Relaxed structures: NiAl7

One point defect at a time was put into NiAl7: Al vacancy (next to 11 Al and 1 Ni); Ni vacancy. The perfect cell has 32 atoms. Its lattice was held, and the atoms relaxed.

NiAl7 (P-1), relaxed in PBEsol:
{"group": "P-1", "cell": {"a": 2.822, "b": 4.768, "c": 9.066, "alpha": 94.35, "beta": 98.95, "gamma": 90.0}, "sites": [["Al", "1c", 0, 0.5, 0], ["Al", "2i", 0.115, 0.8855, 0.2296], ["Al", "2i", 0.2516, 0.2461, 0.5025], ["Al", "2i", 0.3767, 0.625, 0.7527], ["Ni", "1d", 0.5, 0, 0]]}

NiAl7 (P-1), relaxed in r2SCAN:
{"group": "P-1", "cell": {"a": 2.809, "b": 4.754, "c": 9.059, "alpha": 94.31, "beta": 98.92, "gamma": 90.0}, "sites": [["Al", "1c", 0, 0.5, 0], ["Al", "2i", 0.1159, 0.8838, 0.2314], ["Al", "2i", 0.2514, 0.2466, 0.5022], ["Al", "2i", 0.3766, 0.6257, 0.7525], ["Ni", "1d", 0.5, 0, 0]]}

A neutral Al vacancy (next to 11 Al and 1 Ni) in NiAl7 (P-1), 32-atom cell, relaxed in PBEsol:
31
Lattice="-0.3919 5.6442 4.7516 0.3919 5.6442 -4.7516 -8.9552 -1.411 -0.048" pbc="T T T"
Al -1.702 5.648 -4.198
Al -4.118 4.23 -3.574
Al -6.525 2.815 -2.97
Al -6.526 5.607 -2.994
Al 0.076 2.881 -2.198
Al 0.078 5.585 -2.212
Al -2.092 7.114 -1.862
Al -4.331 2.852 -1.233
Al -4.359 5.636 -1.233
Al -4.409 8.472 -1.196
Al -6.808 1.405 -0.565
Al -6.809 4.251 -0.561
Al -6.891 7.068 -0.584
Ni -8.944 0.017 -0.106
Ni -0.006 7.034 -0.099
Ni -8.829 2.824 0.064
Al -2.036 2.887 0.345
Al -2.04 5.57 0.338
Ni -8.971 8.465 0.276
Al -2.092 8.453 0.563
Al -4.563 1.419 1.126
Al -4.537 4.244 1.128
Al -4.581 7.049 1.122
Al -6.884 2.828 1.777
Al -6.938 5.691 1.758
Al -0.202 2.799 2.309
Al -0.206 5.663 2.308
Al -2.442 4.229 2.932
Al -2.491 6.991 2.885
Al -4.81 5.628 3.547
Al -7.276 4.216 4.184

A neutral Al vacancy (next to 11 Al and 1 Ni) in NiAl7 (P-1), 32-atom cell, relaxed in r2SCAN:
31
Lattice="-0.3892 5.6184 4.7384 0.3892 5.6184 -4.7384 -8.9496 -1.4046 -0.0525" pbc="T T T"
Al -1.726 5.622 -4.185
Al -4.143 4.21 -3.572
Al -6.526 2.802 -2.982
Al -6.527 5.593 -2.996
Al 0.095 2.855 -2.231
Al 0.097 5.574 -2.243
Al -2.089 7.065 -1.844
Al -4.344 2.835 -1.231
Al -4.365 5.606 -1.233
Al -4.403 8.43 -1.201
Al -6.796 1.403 -0.581
Al -6.8 4.224 -0.577
Al -6.847 7.029 -0.592
Ni -8.937 0.018 -0.1
Ni -0.001 7.001 -0.083
Ni -8.834 2.811 0.065
Ni -0.022 9.831 0.23
Al -2.056 2.867 0.393
Al -2.058 5.556 0.389
Al -2.113 8.415 0.56
Al -4.557 1.41 1.125
Al -4.535 4.222 1.123
Al -4.57 7.017 1.124
Al -6.925 5.652 1.743
Al -6.875 2.814 1.759
Al -0.202 2.801 2.346
Al -0.203 5.626 2.341
Al -2.454 4.211 2.93
Al -2.482 6.977 2.892
Al -4.801 5.61 3.53
Al -7.233 4.204 4.16

A neutral Ni vacancy in NiAl7 (P-1), 32-atom cell, relaxed in PBEsol:
{"group": "P-1", "cell": {"a": 7.388, "b": 7.388, "c": 9.066, "alpha": 85.99, "beta": 80.33, "gamma": 80.38}, "sites": [["Al", "2i", 0.0287, 0.4027, 0.2469], ["Al", "2i", 0.0595, 0.8159, 0.4974], ["Al", "2i", 0.0964, 0.2115, 0.7744], ["Al", "2i", 0.1318, 0.6185, 0.9991], ["Al", "2i", 0.1559, 0.0396, 0.2179], ["Al", "2i", 0.1869, 0.435, 0.5046], ["Al", "2i", 0.221, 0.8424, 0.7505], ["Al", "2i", 0.2748, 0.6629, 0.2488], ["Al", "2i", 0.3106, 0.0639, 0.4936], ["Al", "2i", 0.3522, 0.4587, 0.7673], ["Al", "2i", 0.3922, 0.8598, 0.9985], ["Al", "2i", 0.3977, 0.2953, 0.2362], ["Al", "2i", 0.4392, 0.6865, 0.5013], ["Al", "2i", 0.4644, 0.0899, 0.754], ["Ni", "1e", 0.5, 0.5, 0], ["Ni", "2i", 0.2536, 0.2676, 0.0023]]}

A neutral Ni vacancy in NiAl7 (P-1), 32-atom cell, relaxed in r2SCAN:
{"group": "P-1", "cell": {"a": 7.36, "b": 7.36, "c": 9.059, "alpha": 85.99, "beta": 80.39, "gamma": 80.48}, "sites": [["Al", "2i", 0.0298, 0.4019, 0.2468], ["Al", "2i", 0.0601, 0.815, 0.4972], ["Al", "2i", 0.0956, 0.2139, 0.7703], ["Al", "2i", 0.1314, 0.6181, 0.9993], ["Al", "2i", 0.1572, 0.0382, 0.2242], ["Al", "2i", 0.1871, 0.4356, 0.5035], ["Al", "2i", 0.2203, 0.8427, 0.7497], ["Al", "2i", 0.2768, 0.6615, 0.2478], ["Al", "2i", 0.3114, 0.0638, 0.494], ["Al", "2i", 0.3505, 0.4601, 0.766], ["Al", "2i", 0.3883, 0.8638, 0.9987], ["Al", "2i", 0.3998, 0.2932, 0.2362], ["Al", "2i", 0.4389, 0.6865, 0.5012], ["Al", "2i", 0.4635, 0.0914, 0.7539], ["Ni", "1e", 0.5, 0.5, 0], ["Ni", "2i", 0.2553, 0.2624, 0.0015]]}
